Hexagonal PbGe3 from first principles

This crystal was modelled from SnGe3 (P63mc; itself made from Ge by substitution) by replacing Sn by Pb.

We optimised the atoms and lattice with plane-wave PBE in VASP, keeping the symmetry. We then ran LAK (VASP) on the result. For comparison we relaxed it with the machine-learned potential PET-OMat-S.

Computing times, on virtual CPUs of a shared server
Method | k-points | One run
PBE (VASP) | 11×11×3 | 5 min on 1 CPU
LAK (VASP) | 11×11×3 | 5.1 min on 1 CPU
PET-OMat-S | n/a | under 1 s on 1 CPU
One run is the wall time to compute the 8-atom cell from scratch, at fixed geometry with those k-points, plus any analysis of its bands, orbitals and charges, which differs between methods.

The density of states is a broadened average over interpolated bands, and can be 20% or more from the value at the Fermi level itself.

The crystal is hexagonal (P63mc). Its primitive cell in extended XYZ format, in Å:
8
Lattice="2.1469 -3.7186 0 -4.2938 0 0 0 0 -14.2518" pbc="T T T"
Ge 0 0 -8.446
Ge 0 0 -5.968
Ge 0 0 -1.32
Ge 0 0 -13.093
Ge -2.147 -1.24 -9.208
Ge 0 -2.479 -2.082
Pb 0 -2.479 -4.883
Pb -2.147 -1.24 -12.008

Property | PBE | PET-OMat-S | LAK
Formation energy (eV/atom) | 0.193 | 0.184 | n/a
Volume per atom (Å³) | 28.44 | 28.66 | n/a
Bulk modulus (GPa) | n/a | 44 | n/a
Density of states at E_F (states/eV per atom) | 0.18 | n/a | 0.11

It has no band gap in PBE.

At 0 K, PET-OMat-S finds no imaginary vibration in a supercell of 32 atoms. In PBE it is unstable against its elements.